Pb2Zn2SeTe3 (R3m)

This crystal was built from Cd2Zn2SeTe3 (R3m; itself made from CdTe by substitution) by replacing Cd by Pb.

The DFT code relaxed the cell in PBE, with the DFT code's soft PAW datasets, plane waves to 420 eV, Gaussian smearing of 0.02 eV. That geometry also served for the hybrid HSE06 and r2SCAN. A copy was also relaxed with the machine-learned potential PET-OMAD-S.

Computing times, on virtual CPUs of a shared Intel Xeon (Granite Rapids) server
Method | k-points | One run
PBE | 7×7×7 | 3.3 min on 2 CPUs
r2SCAN | 7×7×7 | 8.6 min on 1 CPU
HSE06 | 4×4×4 | 11 min on 6 CPUs
PET-OMAD-S | n/a | under 1 s on 1 CPU
One run is the wall time to compute the 8-atom cell from scratch, at fixed geometry with those k-points, plus any analysis of its bands, orbitals and charges, which differs between methods.

A machine-learned potential finds that this structure, once disturbed, distorts and gains at least 71 meV per atom. The HSE06 k-mesh misses a band edge, which was reached by a step of 0.21 eV along the PBE bands. Spin-orbit coupling is left out of the properties listed below, though the crystal holds Pb and Te. In PBE, the conduction edge lies off the points of symmetry and was only roughly located, which at times puts the electron mass 10% or more off. In PBE, the valence edge lies off the points of symmetry and was only roughly located, which at times puts the hole mass 10% or more off.

Band gap (eV): PBE gives 0.78, HSE06 gives 1.25, r2SCAN gives 0.98
Formation energy (eV/atom): PBE gives −0.364, PET-OMAD-S gives −0.286
Volume per atom (Å³): PBE gives 35.92, PET-OMAD-S gives 33.87
Harmonic-mean electron mass (m_e): PBE gives 0.454
Harmonic-mean hole mass (m_e): PBE gives 0.56

In PBE the gap is indirect; the valence edge is mainly Te p and Se p.

At 0 K, PET-OMAD-S finds it unstable, with imaginary vibration at the zone centre (down to 25i cm⁻¹).

Trigonal, R3m (No. 160, hexagonal axes), with a = 4.429 Å, c = 50.759 Å
Zn 3a (0, 0, 0.9935), 3a (0, 0, 0.2573)
Se 3a (0, 0, 0.8115)
Pb 3a (0, 0, 0.7478), 3a (0, 0, 0.5058)
Te 3a (0, 0, 0.0480), 3a (0, 0, 0.5745), 3a (0, 0, 0.3116)

Zn has 4 Te at 2.67 to 2.77 Å.